Crystal record: ZrScCu4Ag6 (Pmn21)

This crystal was derived from ScCu5 (F-43m) by replacing 60% of the Cu by Ag in an ordered pattern, then making a 2 + 2 superlattice of Sc and Zr (010) planes (on the ordered crystal's own axes).

The geometry is from r2SCAN (VASP, 500 eV cutoff) under symmetry constraints. Values from PBEsol (VASP) and the machine-learned potential MACE-MPA-0 follow a separate relaxation.

Computing times, on virtual CPUs of a shared Intel Xeon server
Method | k-points | One run
r2SCAN (VASP) | 7×5×3 | 8.9 min on 16 CPUs
PBEsol (VASP) | 7×5×3 | 4.1 min on 8 CPUs
MACE-MPA-0 | n/a | under 1 s on 1 CPU
One run is the wall time to compute the 24-atom cell from scratch, at fixed geometry with those k-points, plus any analysis of its bands, orbitals and charges, which differs between methods.

The density of states is a broadened average over interpolated bands, and can be 20% or more from the value at the Fermi level itself.

Formation energy (eV/atom): r2SCAN gives −0.041, PBEsol gives −0.073, MACE-MPA-0 gives −0.054
Volume per atom (Å³): r2SCAN gives 16.19, PBEsol gives 15.77, MACE-MPA-0 gives 16.66
Bulk modulus (GPa): MACE-MPA-0 gives 105
Density of states within 0.4 eV of E_F (states/eV per atom): r2SCAN gives 0.47, PBEsol gives 0.50

It has no band gap in r2SCAN.

At 0 K, MACE-MPA-0 finds no imaginary vibration in a supercell of 48 atoms.

{"space_group": "Pmn21 (No. 31)", "abc_angstrom": [5.044, 10.733, 7.176], "angles": [90, 90, 90], "sites": [["Zr", "2a", 0, 0.8737, 0.9949], ["Sc", "2a", 0, 0.3765, 0.9961], ["Ag", "2a", 0, 0.1228, 0.7556], ["Ag", "2a", 0, 0.6272, 0.7559], ["Ag", "2a", 0, 0.9993, 0.3759], ["Ag", "2a", 0, 0.4999, 0.3749], ["Ag", "2a", 0, 0.7502, 0.3779], ["Ag", "2a", 0, 0.2504, 0.3726], ["Cu", "4b", 0.2506, 0.1226, 0.1252], ["Cu", "4b", 0.2498, 0.6276, 0.123]]}